Relaxed structures: MoSeTe

The amount of Sb in MoSeTe was varied, by putting it in place of one Te atom in cells of 24 and 12 atoms. In each cell the atoms and the lattice relaxed.

Sb substituting for Te in MoSeTe (P63mc), 12.5% Sb, relaxed in r2SCAN+rVV10 (VASP):
{"group": "P3m1", "cell": {"a": 6.881, "c": 13.355}, "sites": [["Mo", "1a", 0, 0, 0.2545], ["Mo", "1c", "2/3", "1/3", 0.7587], ["Mo", "3d", 0.0002, 0.5001, 0.2547], ["Mo", "3d", 0.1664, 0.3329, 0.7601], ["Sb", "1a", 0, 0, 0.6156], ["Se", "1a", 0, 0, 0.8759], ["Se", "1c", "2/3", "1/3", 0.374], ["Se", "3d", 0.1664, 0.3328, 0.3741], ["Se", "3d", 0.5008, 0.0016, 0.8763], ["Te", "1c", "2/3", "1/3", 0.1163], ["Te", "3d", 0.001, 0.5005, 0.6203], ["Te", "3d", 0.1667, 0.3334, 0.1161]]}

Sb substituting for Te in MoSeTe (P63mc), 12.5% Sb, relaxed in rev-vdW-DF2 (VASP):
{"group": "P3m1", "cell": {"a": 6.865, "c": 13.206}, "sites": [["Mo", "1a", 0, 0, 0.2557], ["Mo", "1c", "2/3", "1/3", 0.7573], ["Mo", "3d", 0.0003, 0.5001, 0.2563], ["Mo", "3d", 0.1665, 0.333, 0.7585], ["Sb", "1a", 0, 0, 0.6116], ["Se", "1a", 0, 0, 0.8778], ["Se", "1c", "2/3", "1/3", 0.3778], ["Se", "3d", 0.166, 0.3321, 0.3779], ["Se", "3d", 0.5006, 0.0013, 0.8783], ["Te", "1c", "2/3", "1/3", 0.1146], ["Te", "3d", 0.0009, 0.5005, 0.6165], ["Te", "3d", 0.1668, 0.3336, 0.1143]]}

Sb substituting for Te in MoSeTe (P63mc), 25% Sb, relaxed in r2SCAN+rVV10 (VASP):
12
Lattice="3.3955 0 0 -1.6978 2.9406 0 0 0 27.359" pbc="T T T"
Te 1.698 0.98 1.619
Mo 0 1.96 3.49
Se 1.698 0.98 5.1
Sb 0 1.96 8.389
Mo 1.698 0.98 10.472
Se 0 1.96 12.042
Te 1.698 0.98 15.304
Mo 0 1.96 17.172
Se 1.698 0.98 18.787
Te 0 1.96 22.142
Mo 1.698 0.98 24.012
Se 0 1.96 25.625

Sb substituting for Te in MoSeTe (P63mc), 25% Sb, relaxed in rev-vdW-DF2 (VASP):
12
Lattice="3.3876 0 0 -1.6938 2.9337 0 0 0 27.0912" pbc="T T T"
Te 1.694 0.978 1.589
Mo 0 1.956 3.481
Se 1.694 0.978 5.106
Sb 0 1.956 8.227
Mo 1.694 0.978 10.314
Se 0 1.956 11.918
Te 1.694 0.978 15.128
Mo 0 1.956 17.016
Se 1.694 0.978 18.648
Te 0 1.956 21.904
Mo 1.694 0.978 23.793
Se 0 1.956 25.424
